Relaxed structures: TaPd2Ni

Biaxial strain was applied to TaPd2Ni in the (001) plane. Positive strain is tensile. The atoms and the rest of the lattice relaxed, so that the only stress is the imposed one.

TaPd2Ni (P4/mmm), spin-polarized, relaxed in LDA (VASP):
{"group": "P4/mmm", "cell": {"a": 3.787, "c": 3.843}, "sites": [["Ni", "1c", 0.5, 0.5, 0], ["Pd", "2e", 0, 0.5, 0.5], ["Ta", "1a", 0, 0, 0]]}

TaPd2Ni (P4/mmm), spin-polarized, relaxed in vdW-DF2 (VASP):
{"group": "P4/mmm", "cell": {"a": 3.963, "c": 4.04}, "sites": [["Ni", "1c", 0.5, 0.5, 0], ["Pd", "2e", 0, 0.5, 0.5], ["Ta", "1a", 0, 0, 0]]}

TaPd2Ni (P4/mmm), spin-polarized, relaxed in r2SCAN+rVV10 (our DFT code):
{"group": "P4/mmm", "cell": {"a": 3.817, "c": 3.886}, "sites": [["Ni", "1c", 0.5, 0.5, 0], ["Pd", "2e", 0, 0.5, 0.5], ["Ta", "1a", 0, 0, 0]]}

TaPd2Ni (P4/mmm), spin-polarized, relaxed in HSE03 (our DFT code):
{"group": "P4/mmm", "cell": {"a": 3.832, "c": 3.898}, "sites": [["Ni", "1c", 0.5, 0.5, 0], ["Pd", "2e", 0, 0.5, 0.5], ["Ta", "1a", 0, 0, 0]]}

TaPd2Ni (P4/mmm), -1.2% biaxial strain in the (001) plane, spin-polarized, relaxed in r2SCAN (our DFT code):
{"group": "P4/mmm", "cell": {"a": 3.784, "c": 3.95}, "sites": [["Ni", "1c", 0.5, 0.5, 0], ["Pd", "2e", 0, 0.5, 0.5], ["Ta", "1a", 0, 0, 0]]}

TaPd2Ni (P4/mmm), -1.2% biaxial strain in the (001) plane, spin-polarized, relaxed in PBEsol (our DFT code):
{"group": "P4/mmm", "cell": {"a": 3.768, "c": 3.922}, "sites": [["Ni", "1c", 0.5, 0.5, 0], ["Pd", "2e", 0, 0.5, 0.5], ["Ta", "1a", 0, 0, 0]]}

TaPd2Ni (P4/mmm), -1.2% biaxial strain in the (001) plane, spin-polarized, relaxed in LDA (VASP):
{"group": "P4/mmm", "cell": {"a": 3.742, "c": 3.892}, "sites": [["Ni", "1c", 0.5, 0.5, 0], ["Pd", "2e", 0, 0.5, 0.5], ["Ta", "1a", 0, 0, 0]]}

TaPd2Ni (P4/mmm), -1.2% biaxial strain in the (001) plane, spin-polarized, relaxed in vdW-DF2 (VASP):
{"group": "P4/mmm", "cell": {"a": 3.915, "c": 4.095}, "sites": [["Ni", "1c", 0.5, 0.5, 0], ["Pd", "2e", 0, 0.5, 0.5], ["Ta", "1a", 0, 0, 0]]}

TaPd2Ni (P4/mmm), -1.2% biaxial strain in the (001) plane, spin-polarized, relaxed in r2SCAN+rVV10 (our DFT code):
{"group": "P4/mmm", "cell": {"a": 3.771, "c": 3.937}, "sites": [["Ni", "1c", 0.5, 0.5, 0], ["Pd", "2e", 0, 0.5, 0.5], ["Ta", "1a", 0, 0, 0]]}

TaPd2Ni (P4/mmm), -1.2% biaxial strain in the (001) plane, spin-polarized, relaxed in HSE06 (our DFT code):
{"group": "P4/mmm", "cell": {"a": 3.782, "c": 3.945}, "sites": [["Ni", "1c", 0.5, 0.5, 0], ["Pd", "2e", 0, 0.5, 0.5], ["Ta", "1a", 0, 0, 0]]}

TaPd2Ni (P4/mmm), -1.2% biaxial strain in the (001) plane, spin-polarized, relaxed in HSE03 (our DFT code):
{"group": "P4/mmm", "cell": {"a": 3.786, "c": 3.945}, "sites": [["Ni", "1c", 0.5, 0.5, 0], ["Pd", "2e", 0, 0.5, 0.5], ["Ta", "1a", 0, 0, 0]]}

TaPd2Ni (P4/mmm), -2.4% biaxial strain in the (001) plane, spin-polarized, relaxed in r2SCAN (our DFT code):
{"group": "P4/mmm", "cell": {"a": 3.738, "c": 4.001}, "sites": [["Ni", "1c", 0.5, 0.5, 0], ["Pd", "2e", 0, 0.5, 0.5], ["Ta", "1a", 0, 0, 0]]}

TaPd2Ni (P4/mmm), -2.4% biaxial strain in the (001) plane, spin-polarized, relaxed in PBEsol (our DFT code):
{"group": "P4/mmm", "cell": {"a": 3.723, "c": 3.971}, "sites": [["Ni", "1c", 0.5, 0.5, 0], ["Pd", "2e", 0, 0.5, 0.5], ["Ta", "1a", 0, 0, 0]]}

TaPd2Ni (P4/mmm), -2.4% biaxial strain in the (001) plane, spin-polarized, relaxed in LDA (VASP):
{"group": "P4/mmm", "cell": {"a": 3.696, "c": 3.942}, "sites": [["Ni", "1c", 0.5, 0.5, 0], ["Pd", "2e", 0, 0.5, 0.5], ["Ta", "1a", 0, 0, 0]]}

TaPd2Ni (P4/mmm), -2.4% biaxial strain in the (001) plane, spin-polarized, relaxed in vdW-DF2 (VASP):
{"group": "P4/mmm", "cell": {"a": 3.868, "c": 4.151}, "sites": [["Ni", "1c", 0.5, 0.5, 0], ["Pd", "2e", 0, 0.5, 0.5], ["Ta", "1a", 0, 0, 0]]}

TaPd2Ni (P4/mmm), -2.4% biaxial strain in the (001) plane, spin-polarized, relaxed in r2SCAN+rVV10 (our DFT code):
{"group": "P4/mmm", "cell": {"a": 3.725, "c": 3.988}, "sites": [["Ni", "1c", 0.5, 0.5, 0], ["Pd", "2e", 0, 0.5, 0.5], ["Ta", "1a", 0, 0, 0]]}

TaPd2Ni (P4/mmm), -2.4% biaxial strain in the (001) plane, spin-polarized, relaxed in HSE06 (our DFT code):
{"group": "P4/mmm", "cell": {"a": 3.736, "c": 3.991}, "sites": [["Ni", "1c", 0.5, 0.5, 0], ["Pd", "2e", 0, 0.5, 0.5], ["Ta", "1a", 0, 0, 0]]}

TaPd2Ni (P4/mmm), -2.4% biaxial strain in the (001) plane, spin-polarized, relaxed in HSE03 (our DFT code):
{"group": "P4/mmm", "cell": {"a": 3.74, "c": 3.993}, "sites": [["Ni", "1c", 0.5, 0.5, 0], ["Pd", "2e", 0, 0.5, 0.5], ["Ta", "1a", 0, 0, 0]]}

TaPd2Ni (P4/mmm), -3.6% biaxial strain in the (001) plane, spin-polarized, relaxed in r2SCAN (our DFT code):
{"group": "P4/mmm", "cell": {"a": 3.692, "c": 4.055}, "sites": [["Ni", "1c", 0.5, 0.5, 0], ["Pd", "2e", 0, 0.5, 0.5], ["Ta", "1a", 0, 0, 0]]}

TaPd2Ni (P4/mmm), -3.6% biaxial strain in the (001) plane, spin-polarized, relaxed in PBEsol (our DFT code):
{"group": "P4/mmm", "cell": {"a": 3.677, "c": 4.025}, "sites": [["Ni", "1c", 0.5, 0.5, 0], ["Pd", "2e", 0, 0.5, 0.5], ["Ta", "1a", 0, 0, 0]]}

TaPd2Ni (P4/mmm), -3.6% biaxial strain in the (001) plane, spin-polarized, relaxed in LDA (VASP):
{"group": "P4/mmm", "cell": {"a": 3.651, "c": 3.996}, "sites": [["Ni", "1c", 0.5, 0.5, 0], ["Pd", "2e", 0, 0.5, 0.5], ["Ta", "1a", 0, 0, 0]]}

TaPd2Ni (P4/mmm), -3.6% biaxial strain in the (001) plane, spin-polarized, relaxed in vdW-DF2 (VASP):
{"group": "P4/mmm", "cell": {"a": 3.82, "c": 4.21}, "sites": [["Ni", "1c", 0.5, 0.5, 0], ["Pd", "2e", 0, 0.5, 0.5], ["Ta", "1a", 0, 0, 0]]}

TaPd2Ni (P4/mmm), -3.6% biaxial strain in the (001) plane, spin-polarized, relaxed in r2SCAN+rVV10 (our DFT code):
{"group": "P4/mmm", "cell": {"a": 3.68, "c": 4.042}, "sites": [["Ni", "1c", 0.5, 0.5, 0], ["Pd", "2e", 0, 0.5, 0.5], ["Ta", "1a", 0, 0, 0]]}

TaPd2Ni (P4/mmm), -3.6% biaxial strain in the (001) plane, spin-polarized, relaxed in HSE06 (our DFT code):
{"group": "P4/mmm", "cell": {"a": 3.69, "c": 4.04}, "sites": [["Ni", "1c", 0.5, 0.5, 0], ["Pd", "2e", 0, 0.5, 0.5], ["Ta", "1a", 0, 0, 0]]}

TaPd2Ni (P4/mmm), -3.6% biaxial strain in the (001) plane, spin-polarized, relaxed in HSE03 (our DFT code):
{"group": "P4/mmm", "cell": {"a": 3.694, "c": 4.04}, "sites": [["Ni", "1c", 0.5, 0.5, 0], ["Pd", "2e", 0, 0.5, 0.5], ["Ta", "1a", 0, 0, 0]]}

TaPd2Ni (P4/mmm), -3.6% biaxial strain in the (001) plane, other dimensions held, spin-polarized, relaxed in r2SCAN (our DFT code):
{"group": "P4/mmm", "cell": {"a": 3.692, "c": 3.9}, "sites": [["Ni", "1c", 0.5, 0.5, 0], ["Pd", "2e", 0, 0.5, 0.5], ["Ta", "1a", 0, 0, 0]]}

TaPd2Ni (P4/mmm), -3.6% biaxial strain in the (001) plane, other dimensions held, spin-polarized, relaxed in PBEsol (our DFT code):
{"group": "P4/mmm", "cell": {"a": 3.677, "c": 3.872}, "sites": [["Ni", "1c", 0.5, 0.5, 0], ["Pd", "2e", 0, 0.5, 0.5], ["Ta", "1a", 0, 0, 0]]}

TaPd2Ni (P4/mmm), -3.6% biaxial strain in the (001) plane, other dimensions held, spin-polarized, relaxed in LDA (VASP):
{"group": "P4/mmm", "cell": {"a": 3.651, "c": 3.843}, "sites": [["Ni", "1c", 0.5, 0.5, 0], ["Pd", "2e", 0, 0.5, 0.5], ["Ta", "1a", 0, 0, 0]]}

TaPd2Ni (P4/mmm), -3.6% biaxial strain in the (001) plane, other dimensions held, spin-polarized, relaxed in vdW-DF2 (VASP):
{"group": "P4/mmm", "cell": {"a": 3.82, "c": 4.04}, "sites": [["Ni", "1c", 0.5, 0.5, 0], ["Pd", "2e", 0, 0.5, 0.5], ["Ta", "1a", 0, 0, 0]]}

TaPd2Ni (P4/mmm), -3.6% biaxial strain in the (001) plane, other dimensions held, spin-polarized, relaxed in r2SCAN+rVV10 (our DFT code):
{"group": "P4/mmm", "cell": {"a": 3.68, "c": 3.886}, "sites": [["Ni", "1c", 0.5, 0.5, 0], ["Pd", "2e", 0, 0.5, 0.5], ["Ta", "1a", 0, 0, 0]]}

TaPd2Ni (P4/mmm), -3.6% biaxial strain in the (001) plane, other dimensions held, spin-polarized, relaxed in HSE06 (our DFT code):
{"group": "P4/mmm", "cell": {"a": 3.69, "c": 3.898}, "sites": [["Ni", "1c", 0.5, 0.5, 0], ["Pd", "2e", 0, 0.5, 0.5], ["Ta", "1a", 0, 0, 0]]}

TaPd2Ni (P4/mmm), -3.6% biaxial strain in the (001) plane, other dimensions held, spin-polarized, relaxed in HSE03 (our DFT code):
{"group": "P4/mmm", "cell": {"a": 3.694, "c": 3.898}, "sites": [["Ni", "1c", 0.5, 0.5, 0], ["Pd", "2e", 0, 0.5, 0.5], ["Ta", "1a", 0, 0, 0]]}
